TiNbSe4 (P-6m2)

TiNbSe4 was modelled from VNbSe4 (P-6m2; itself made from NbSe2 by substitution) by replacing V by Ti.

The geometry is from rev-vdW-DF2 (VASP, 500 eV cutoff) under symmetry constraints.

Computing times, on virtual CPUs of a shared server
Method | k-points | One run
rev-vdW-DF2 (VASP) | 13×13×3 | 1.8 min on 4 CPUs
One run is the wall time to compute the 6-atom cell from scratch, at fixed geometry with those k-points, plus any analysis of its bands, orbitals and charges, which differs between methods.

The density of states is a broadened average over interpolated bands, and can be 20% or more from the value at the Fermi level itself.

The crystal is hexagonal (P-6m2). Its primitive cell in POSCAR format:
TiNbSe4
1.0
3.4673 0 0
-1.7337 3.0028 0
0 0 12.313
Ti Se Nb
1 4 1
Direct
0 0 0
0.3333 0.6667 0.869
0.6667 0.3333 0.364
0.3333 0.6667 0.131
0.6667 0.3333 0.636
0 0 0.5

Formation energy (eV/atom): rev-vdW-DF2 gives −0.958
Volume per atom (Å³): rev-vdW-DF2 gives 21.37
Density of states at E_F (states/eV per atom): rev-vdW-DF2 gives 0.72

It has no band gap in rev-vdW-DF2, and the states at the Fermi level are mainly Nb d, Ti d and Se p.

A sample of this composition has been made, with a cell that fits P-3m1 (Hotje et al., 2005).